Relaxed structures: ScHf2Zr4Ti

One point defect at a time was put into ScHf2Zr4Ti: Ti-on-Sc antisite; Sc-on-Hf antisite (next to 4 Ti and 8 Zr); Ti interstitial. The perfect cell has 32 atoms. Its lattice was held, and the atoms relaxed.

ScHf2Zr4Ti (P4/mmm), relaxed in r2SCAN:
{"group": "P4/mmm", "cell": {"a": 4.465, "c": 8.98}, "sites": [["Hf", "1b", 0, 0, 0.5], ["Hf", "1c", 0.5, 0.5, 0], ["Sc", "1a", 0, 0, 0], ["Ti", "1d", 0.5, 0.5, 0.5], ["Zr", "4i", 0, 0.5, 0.2577]]}

A neutral Ti-on-Sc antisite in ScHf2Zr4Ti (P4/mmm), 32-atom cell, relaxed in r2SCAN:
{"group": "I4/mmm", "cell": {"a": 8.931, "c": 17.96}, "sites": [["Hf", "4d", 0, 0.5, 0.25], ["Hf", "4e", 0, 0, 0.2498], ["Hf", "8h", 0.243, 0.243, 0], ["Sc", "2b", 0, 0, 0.5], ["Sc", "4c", 0, 0.5, 0], ["Ti", "2a", 0, 0, 0], ["Ti", "8f", 0.25, 0.25, 0.25], ["Zr", "16n", 0, 0.2477, 0.127], ["Zr", "16n", 0, 0.2498, 0.371]]}

A neutral Ti-on-Sc antisite in ScHf2Zr4Ti (P4/mmm), 32-atom cell, relaxed in PBEsol:
{"group": "I4/mmm", "cell": {"a": 8.807, "c": 17.628}, "sites": [["Hf", "4d", 0, 0.5, 0.25], ["Hf", "4e", 0, 0, 0.2498], ["Hf", "8h", 0.2442, 0.2442, 0], ["Sc", "2b", 0, 0, 0.5], ["Sc", "4c", 0, 0.5, 0], ["Ti", "2a", 0, 0, 0], ["Ti", "8f", 0.25, 0.25, 0.25], ["Zr", "16n", 0, 0.2475, 0.1268], ["Zr", "16n", 0, 0.2502, 0.3713]]}

A neutral Sc-on-Hf antisite (next to 4 Ti and 8 Zr) in ScHf2Zr4Ti (P4/mmm), 32-atom cell, relaxed in r2SCAN:
{"group": "I4/mmm", "cell": {"a": 8.931, "c": 17.96}, "sites": [["Hf", "2b", 0, 0, 0.5], ["Hf", "4c", 0, 0.5, 0], ["Hf", "8f", 0.25, 0.25, 0.25], ["Sc", "2a", 0, 0, 0], ["Sc", "4d", 0, 0.5, 0.25], ["Sc", "4e", 0, 0, 0.2499], ["Ti", "8h", 0.2453, 0.2453, 0.5], ["Zr", "16n", 0, 0.2508, 0.122], ["Zr", "16n", 0, 0.251, 0.3789]]}

A neutral Sc-on-Hf antisite (next to 4 Ti and 8 Zr) in ScHf2Zr4Ti (P4/mmm), 32-atom cell, relaxed in PBEsol:
{"group": "I4/mmm", "cell": {"a": 8.807, "c": 17.628}, "sites": [["Hf", "2b", 0, 0, 0.5], ["Hf", "4c", 0, 0.5, 0], ["Hf", "8f", 0.25, 0.25, 0.25], ["Sc", "2a", 0, 0, 0], ["Sc", "4d", 0, 0.5, 0.25], ["Sc", "4e", 0, 0, 0.25], ["Ti", "8h", 0.2468, 0.2468, 0.5], ["Zr", "16n", 0, 0.2502, 0.3784], ["Zr", "16n", 0, 0.2505, 0.122]]}

A neutral Ti interstitial in ScHf2Zr4Ti (P4/mmm), 32-atom cell, relaxed in r2SCAN:
{"group": "I4mm", "cell": {"a": 8.931, "c": 17.96}, "sites": [["Hf", "2a", 0, 0, 0.2268], ["Hf", "2a", 0, 0, 0.7428], ["Hf", "4b", 0, 0.5, 0.2408], ["Hf", "8c", 0.2301, 0.2301, 0.4928], ["Sc", "8c", 0.2394, 0.2394, 0.25], ["Ti", "2a", 0, 0, 0.3824], ["Ti", "2a", 0, 0, 0.5226], ["Ti", "2a", 0, 0, 0.9982], ["Ti", "4b", 0, 0.5, 0.4986], ["Zr", "8d", 0, 0.2373, 0.877], ["Zr", "8d", 0, 0.2489, 0.1095], ["Zr", "8d", 0, 0.2563, 0.6234], ["Zr", "8d", 0, 0.2951, 0.3719]]}

A neutral Ti interstitial in ScHf2Zr4Ti (P4/mmm), 32-atom cell, relaxed in PBEsol:
{"group": "I4mm", "cell": {"a": 8.807, "c": 17.628}, "sites": [["Hf", "2a", 0, 0, 0.2258], ["Hf", "2a", 0, 0, 0.7426], ["Hf", "4b", 0, 0.5, 0.24], ["Hf", "8c", 0.2315, 0.2315, 0.4929], ["Sc", "8c", 0.2402, 0.2402, 0.2501], ["Ti", "2a", 0, 0, 0.3803], ["Ti", "2a", 0, 0, 0.5217], ["Ti", "2a", 0, 0, 0.999], ["Ti", "4b", 0, 0.5, 0.4992], ["Zr", "8d", 0, 0.2361, 0.8771], ["Zr", "8d", 0, 0.2498, 0.1096], ["Zr", "8d", 0, 0.2559, 0.624], ["Zr", "8d", 0, 0.2963, 0.3718]]}
